Magnetic moments of Tb2FeGa8 (P4/mmm)

The starting structure is Materials Project mp-1102177.

Method
VASP relaxed the atoms and the lattice in PBE, with PBE PAW potentials (Fe_pv, Ga_d, Tb_3), a 520 eV cutoff, Gaussian smearing of 0.1 eV and 5×5×3 k-points along the computed cell's own vectors. The spins are collinear and spin–orbit coupling is left out, so no moment has an orbital part. An atom's moment is the part within a sphere round it, so the atoms' moments needn't add up to the cell's. In a test, such moments on V to Ni lay typically 0.2 to 0.4 μB from measured ordered moments. In a test, a search of spin orders like the one below ended with antiparallel spins for three in four known antiferromagnets, and with parallel ones for seven in eight ferromagnets.

Computing times, on virtual CPUs of a shared server
Method | k-points | Work | Runs | Total CPU time
PBE (VASP) | 5×5×3 | 1 cell of 22 atoms, relaxed | 8 | 6.8 h
A total includes any relaxation, mostly from another method's geometry, and further runs for band edges, spin states, other properties or references, whose cells and meshes can differ.

The 4f electrons of Tb are frozen in the core, as in Tb³⁺, so no computed moment includes theirs. By Hund's rules the free ion has 9 μB, from spin and orbit together, and a crystal's field can lower that. The PBE formation energy is against the pure elements, each relaxed by the same method, and has no fitted corrections. In a test on known compounds, such values lay typically 0.05 eV per atom from measured enthalpies, and over 0.18 in one case of ten. It doesn't show whether the crystal is stable against other compounds.

Results
Net spin moment of the 22-atom cell, without the 4f electrons of Tb: PBE gives 0.00 μB
Formation energy: PBE gives −0.446 eV/atom
Volume: PBE gives 18.42 Å³ per atom

In PBE the state given has antiparallel spins that cancel, and no gap or one of under 0.1 eV. Its spins started with sizes of 3 μB on Fe. The cell was doubled to hold this order. The crystal was first relaxed from a start with parallel spins, and two other patterns of signs were then tried at that geometry. The lower lay 9 meV per atom of Fe below the first state, so it was relaxed in its turn and is the one given. The first had no atom with a moment of 0.1 μB or more, with a net moment of 0.00 μB for this cell. So small a difference leaves the true order open. The relaxation kept the symmetry of the atoms and their starting spins. Any distortions of under 0.02 Å were then averaged out.

Structure
The crystal is tetragonal (P4/mmm). Its 22-atom cell in fractional coordinates:
a, b, c = 6.011, 6.011, 11.216 Å; α, β, γ = 90°, 90°, 90°
Fe 0 0 0
Fe 0.5 0.5 0
Ga 0.75 0.75 0.1153
Ga 0.75 0.25 0.1153
Ga 0.75 0.75 0.8847
Ga 0.75 0.25 0.8847
Ga 0.75 0.75 0.5
Ga 0.75 0.25 0.5
Ga 0.5 0 0.3053
Ga 0.5 0 0.6947
Ga 0.25 0.25 0.1153
Ga 0.25 0.75 0.1153
Ga 0.25 0.25 0.8847
Ga 0.25 0.75 0.8847
Ga 0.25 0.25 0.5
Ga 0.25 0.75 0.5
Ga 0 0.5 0.3053
Ga 0 0.5 0.6947
Tb 0 0 0.3055
Tb 0 0 0.6945
Tb 0.5 0.5 0.3055
Tb 0.5 0.5 0.6945

Spin moments in μB, without the 4f electrons of Tb, in the same order of atoms:
PBE: 1.05 −1.05 0.00 0.00 0.00 0.00 0.00 0.00 0.00 0.00 0.00 0.00 0.00 0.00 0.00 0.00 0.00 0.00 0.03 0.03 −0.03 −0.03